Computed properties of TiMo3S4Te4 (P3m1)

This crystal was built from WMo3S4Te4 (P3m1; itself made from MoS2 by substitution) by replacing W by Ti.

The geometry is from rVV10 (420 eV cutoff) under symmetry constraints.

Computing times, on virtual CPUs of a shared Intel Xeon (Granite Rapids) server
Method | k-points | One run
rVV10 | 10×10×1 | 92 s on 1 CPU
HSE06 | 6×6×1 | 3.3 min on 4 CPUs
One run is the wall time to compute the 12-atom cell from scratch, at fixed geometry with those k-points, plus any analysis of its bands, orbitals and charges, which differs between methods.

The density of states is a broadened average over interpolated bands, and can be 20% or more from the value at the Fermi level itself. The formation energy's elemental references include the S8 molecule. The geometry comes from the rVV10 functional, which tends to make lattice constants too large, by up to about 3%.

{"space_group": "P3m1 (No. 156)", "abc_angstrom": [3.404, 3.404, 26.778], "angles": [90, 90, 120], "sites": [["S", "1b", 0.3333, 0.6667, 0.5466], ["S", "1a", 0, 0, 0.3215], ["S", "1b", 0.3333, 0.6667, 0.0739], ["S", "1a", 0, 0, 0.4348], ["Mo", "1a", 0, 0, 0.6018], ["Mo", "1b", 0.3333, 0.6667, 0.3781], ["Mo", "1a", 0, 0, 0.1291], ["Te", "1b", 0.3333, 0.6667, 0.6738], ["Te", "1a", 0, 0, 0.8064], ["Te", "1a", 0, 0, 0.9531], ["Te", "1b", 0.3333, 0.6667, 0.2012], ["Ti", "1b", 0.3333, 0.6667, 0.8797]]}

Property | rVV10
Formation energy (eV/atom) | −0.565
Volume per atom (Å³) | 22.40
Density of states within 0.4 eV of E_F (states/eV per atom) | 0.35

It has no band gap in rVV10, and the states at the Fermi level are mainly Ti d and Te p.